Relaxed structures: SrPb3V2O8

In SrPb3V2O8, a fraction x of the V atoms was replaced by Ti. Every composition used one cell of 14 atoms with 2 of these sites, and the atoms and the lattice relaxed.

SrPb3TiVO8 (Amm2), spin-polarized, unstable to distortion according to a learned potential, relaxed in PBEsol (Quantum ESPRESSO):
{"group": "Amm2", "cell": {"a": 5.443, "b": 5.452, "c": 12.714}, "sites": [["O", "2a", 0, 0, 0.1572], ["O", "2a", 0, 0, 0.8415], ["O", "2b", 0.5, 0, 0.35], ["O", "2b", 0.5, 0, 0.6538], ["O", "8f", 0.2524, 0.2475, 0.5021], ["Pb", "2a", 0, 0, 0.3482], ["Pb", "2b", 0.5, 0, 0.1466], ["Pb", "2b", 0.5, 0, 0.8509], ["Sr", "2a", 0, 0, 0.6437], ["Ti", "2a", 0, 0, 0.9986], ["V", "2b", 0.5, 0, 0.5012]]}

SrPb3Ti2O8 (Amm2), unstable to distortion according to a learned potential, relaxed in PBEsol (Quantum ESPRESSO):
{"group": "Amm2", "cell": {"a": 5.49, "b": 5.489, "c": 12.727}, "sites": [["O", "2a", 0, 0, 0.1575], ["O", "2a", 0, 0, 0.8427], ["O", "2b", 0.5, 0, 0.3421], ["O", "2b", 0.5, 0, 0.654], ["O", "8f", 0.2485, 0.2489, 0.4974], ["Pb", "2a", 0, 0, 0.6526], ["Pb", "2b", 0.5, 0, 0.1513], ["Pb", "2b", 0.5, 0, 0.8532], ["Sr", "2a", 0, 0, 0.3557], ["Ti", "2a", 0, 0, 0.0014], ["Ti", "2b", 0.5, 0, 0.4999]]}
